Relaxed structures: TaW4MoN6

One point defect at a time was put into TaW4MoN6: N vacancy (next to 3 Mo and 3 W); C interstitial. The perfect cell has 48 atoms. Its lattice was held, and the atoms relaxed.

TaW4MoN6 (P-6m2), relaxed in r2SCAN+SOC:
{"group": "P-6m2", "cell": {"a": 2.872, "c": 17.263}, "sites": [["Mo", "1b", 0, 0, 0.5], ["N", "2i", "2/3", "1/3", 0.0846], ["N", "2i", "2/3", "1/3", 0.2499], ["N", "2i", "2/3", "1/3", 0.4128], ["Ta", "1a", 0, 0, 0], ["W", "2g", 0, 0, 0.1675], ["W", "2g", 0, 0, 0.3339]]}

A neutral N vacancy (next to 3 Mo and 3 W) in TaW4MoN6 (P-6m2), 48-atom cell, relaxed in r2SCAN:
{"group": "P3m1", "cell": {"a": 5.743, "c": 17.263}, "sites": [["Mo", "1c", "2/3", "1/3", 0.4997], ["Mo", "3d", 0.1636, 0.3272, 0.5021], ["N", "1a", 0, 0, 0.0847], ["N", "1a", 0, 0, 0.2531], ["N", "1a", 0, 0, 0.4208], ["N", "1a", 0, 0, 0.7457], ["N", "1a", 0, 0, 0.9129], ["N", "3d", 0.0002, 0.5001, 0.2506], ["N", "3d", 0.0004, 0.5002, 0.0839], ["N", "3d", 0.0004, 0.5002, 0.9143], ["N", "3d", 0.0048, 0.5024, 0.5859], ["N", "3d", 0.5019, 0.0037, 0.4151], ["N", "3d", 0.5023, 0.0047, 0.7493], ["Ta", "1c", "2/3", "1/3", 0.9995], ["Ta", "3d", 0.1669, 0.3338, 0.9995], ["W", "1c", "2/3", "1/3", 0.1679], ["W", "1c", "2/3", "1/3", 0.3342], ["W", "1c", "2/3", "1/3", 0.6637], ["W", "1c", "2/3", "1/3", 0.8313], ["W", "3d", 0.1649, 0.3298, 0.6643], ["W", "3d", 0.1662, 0.3323, 0.1683], ["W", "3d", 0.1666, 0.3332, 0.3356], ["W", "3d", 0.1682, 0.3364, 0.8312]]}

A neutral N vacancy (next to 3 Mo and 3 W) in TaW4MoN6 (P-6m2), 48-atom cell, relaxed in PBEsol:
{"group": "P3m1", "cell": {"a": 5.72, "c": 17.167}, "sites": [["Mo", "1c", "2/3", "1/3", 0.4998], ["Mo", "3d", 0.1652, 0.3305, 0.5015], ["N", "1a", 0, 0, 0.0849], ["N", "1a", 0, 0, 0.2529], ["N", "1a", 0, 0, 0.4215], ["N", "1a", 0, 0, 0.7452], ["N", "1a", 0, 0, 0.9129], ["N", "3d", 0.0003, 0.5001, 0.0841], ["N", "3d", 0.0003, 0.5001, 0.2507], ["N", "3d", 0.0007, 0.5003, 0.914], ["N", "3d", 0.0043, 0.5021, 0.5852], ["N", "3d", 0.5017, 0.0034, 0.416], ["N", "3d", 0.502, 0.0039, 0.7491], ["Ta", "1c", "2/3", "1/3", 0.9994], ["Ta", "3d", 0.1669, 0.3338, 0.9995], ["W", "1c", "2/3", "1/3", 0.1682], ["W", "1c", "2/3", "1/3", 0.3345], ["W", "1c", "2/3", "1/3", 0.664], ["W", "1c", "2/3", "1/3", 0.8313], ["W", "3d", 0.1654, 0.3308, 0.6643], ["W", "3d", 0.1664, 0.3328, 0.1685], ["W", "3d", 0.1665, 0.333, 0.3357], ["W", "3d", 0.1675, 0.3351, 0.831]]}

A neutral N vacancy (next to 3 Mo and 3 W) in TaW4MoN6 (P-6m2), 48-atom cell, relaxed in r2SCAN+SOC:
{"group": "P3m1", "cell": {"a": 5.743, "c": 17.263}, "sites": [["Mo", "1c", "2/3", "1/3", 0.4998], ["Mo", "3d", 0.1636, 0.3271, 0.5021], ["N", "1a", 0, 0, 0.0843], ["N", "1a", 0, 0, 0.2534], ["N", "1a", 0, 0, 0.421], ["N", "1a", 0, 0, 0.7459], ["N", "1a", 0, 0, 0.9132], ["N", "3d", 0.0004, 0.5002, 0.9145], ["N", "3d", 0.0005, 0.5003, 0.084], ["N", "3d", 0.0006, 0.5003, 0.2505], ["N", "3d", 0.0046, 0.5023, 0.5857], ["N", "3d", 0.5018, 0.0037, 0.415], ["N", "3d", 0.5021, 0.0042, 0.7493], ["Ta", "1c", "2/3", "1/3", 0.9995], ["Ta", "3d", 0.1668, 0.3336, 0.9995], ["W", "1c", "2/3", "1/3", 0.1679], ["W", "1c", "2/3", "1/3", 0.3342], ["W", "1c", "2/3", "1/3", 0.6639], ["W", "1c", "2/3", "1/3", 0.8313], ["W", "3d", 0.1647, 0.3294, 0.6643], ["W", "3d", 0.1655, 0.331, 0.1682], ["W", "3d", 0.1665, 0.3331, 0.3356], ["W", "3d", 0.1679, 0.3359, 0.8312]]}

A neutral C interstitial in TaW4MoN6 (P-6m2), 48-atom cell, relaxed in r2SCAN:
49
Lattice="5.7433 0 0 -2.8716 4.9738 0 0 0 17.2631" pbc="T T T"
Ta 2.828 0.035 0.038
Ta 5.701 0.033 0.047
Ta 1.394 2.52 0.035
Ta 4.263 2.521 0.038
N 1.387 0.87 1.476
N 4.263 0.864 1.48
N -0.044 3.35 1.473
N 2.819 3.351 1.476
W 5.72 0.022 2.885
W 2.803 0.054 2.851
W 1.404 2.514 2.874
W 4.234 2.533 2.851
N 4.27 0.86 4.228
N -0.042 3.349 4.209
N 1.374 0.878 4.291
N 2.806 3.359 4.291
W 2.81 0.045 5.613
W 4.245 2.532 5.613
W 5.725 0.019 5.724
W 1.415 2.508 5.721
N -0.066 3.363 6.833
N 4.29 0.848 6.881
N 1.434 0.846 7.033
N 2.863 3.322 7.033
Mo 3.087 0.01 8.338
Mo -1.329 2.309 8.338
Mo 1.913 2.22 8.741
Mo -2.608 4.83 8.803
N 0.165 3.23 9.272
N 4.284 0.851 10.333
N 1.408 0.851 10.402
N 2.846 3.343 10.402
C -0.026 3.34 10.57
W 5.692 0.039 11.651
W 2.848 0.061 11.693
W 1.417 2.507 11.747
W 4.25 2.491 11.693
N 1.371 0.83 13.104
N 4.308 0.837 13.091
N -0.039 3.347 13.095
N 2.846 3.384 13.104
W 5.699 0.034 14.487
W 2.846 0.052 14.474
W 1.418 2.506 14.482
W 4.257 2.497 14.474
N -0.038 3.347 15.847
N 1.396 0.856 15.864
N 4.271 0.859 15.87
N 2.836 3.35 15.864

A neutral C interstitial in TaW4MoN6 (P-6m2), 48-atom cell, relaxed in PBEsol:
49
Lattice="5.7198 0 0 -2.8599 4.9535 0 0 0 17.1672" pbc="T T T"
Ta 2.815 0.035 0.035
Ta 5.675 0.035 0.049
Ta 1.387 2.511 0.039
Ta 4.245 2.512 0.035
N 1.383 0.864 1.474
N 4.246 0.86 1.472
N -0.043 3.336 1.465
N 2.811 3.337 1.474
W 2.802 0.046 2.842
W 4.229 2.518 2.842
W 5.702 0.019 2.883
W 1.402 2.502 2.87
N 4.265 0.849 4.22
N -0.029 3.328 4.202
N 1.388 0.867 4.28
N 2.81 3.331 4.28
W 2.823 0.035 5.602
W 4.249 2.505 5.602
W 0.003 0.007 5.712
W 1.428 2.487 5.713
N -0.048 3.339 6.83
N 4.302 0.827 6.887
N 1.462 0.817 7.038
N 2.891 3.292 7.038
Mo -1.303 2.305 8.312
Mo 0.22 4.943 8.312
Mo 1.874 2.229 8.637
Mo -2.61 4.818 8.715
N 0.193 3.2 9.23
N 4.245 0.86 10.22
N 1.381 0.861 10.306
N 2.812 3.341 10.306
C -0.05 3.34 10.513
W 5.65 0.049 11.562
W 2.812 0.083 11.606
W 4.202 2.49 11.606
W 1.394 2.506 11.671
N 1.349 0.836 13.016
N 4.274 0.844 13.004
N -0.055 3.343 13.013
N 2.818 3.38 13.016
W 5.667 0.04 14.396
W 2.821 0.055 14.383
W 1.402 2.502 14.396
W 4.23 2.496 14.383
N 1.384 0.856 15.774
N 4.247 0.859 15.775
N -0.043 3.336 15.756
N 2.818 3.34 15.774
